Orthorhombic Mo2GeSi3 from first principles

This crystal was modelled from W2GeSi3 (Amm2; itself made from WSi2 by substitution) by replacing W by Mo.

PBEsol: plane-wave DFT (GPAW), gave the structure
MACE-MPA-0: machine-learned potential, relaxed for itself
optB86b-vdW: plane-wave DFT (VASP), relaxed for itself

Computing times, on virtual CPUs of a shared server
Method | k-points | One run
PBEsol (GPAW) | 8×9×9 | 6.1 min on 2 CPUs
optB86b-vdW (VASP) | 8×9×9 | not given
r2SCAN (VASP) | 8×9×9 | not given
MACE-MPA-0 | n/a | under 1 s on 1 CPU
One run is the wall time to compute the 6-atom cell from scratch, at fixed geometry with those k-points, plus any analysis of its bands, orbitals and charges, which differs between methods.

The density of states is a broadened average over interpolated bands, and can be 20% or more from the value at the Fermi level itself. The orbitals' densities at the program's own Fermi level add up to more than the PBEsol density of states. Two such values in three are over 10% too low, and some by half.

The crystal is orthorhombic (Amm2). Its primitive cell in POSCAR format:
Mo2GeSi3
1.0
4.555 0 0
0 2.278 3.9586
0 -2.278 3.9586
Si Ge Mo
3 1 2
Direct
0 0.6619 0.6619
0 0.3359 0.3359
0.5 0.1649 0.1649
0.5 0.8343 0.8343
0 0.0035 0.0035
0.5 0.4996 0.4996

Property | PBEsol | MACE-MPA-0 | optB86b-vdW
Formation energy (eV/atom) | −0.493 | −0.401 | −0.371
Volume per atom (Å³) | 13.69 | 13.98 | 13.98
Bulk modulus (GPa) | n/a | 222 | n/a
Density of states at E_F (states/eV per atom) | 0.10 | n/a | 0.10

It has no band gap in PBEsol, and the states at the Fermi level are mainly Mo d.

At 0 K, MACE-MPA-0 finds no imaginary vibration in a supercell of 48 atoms.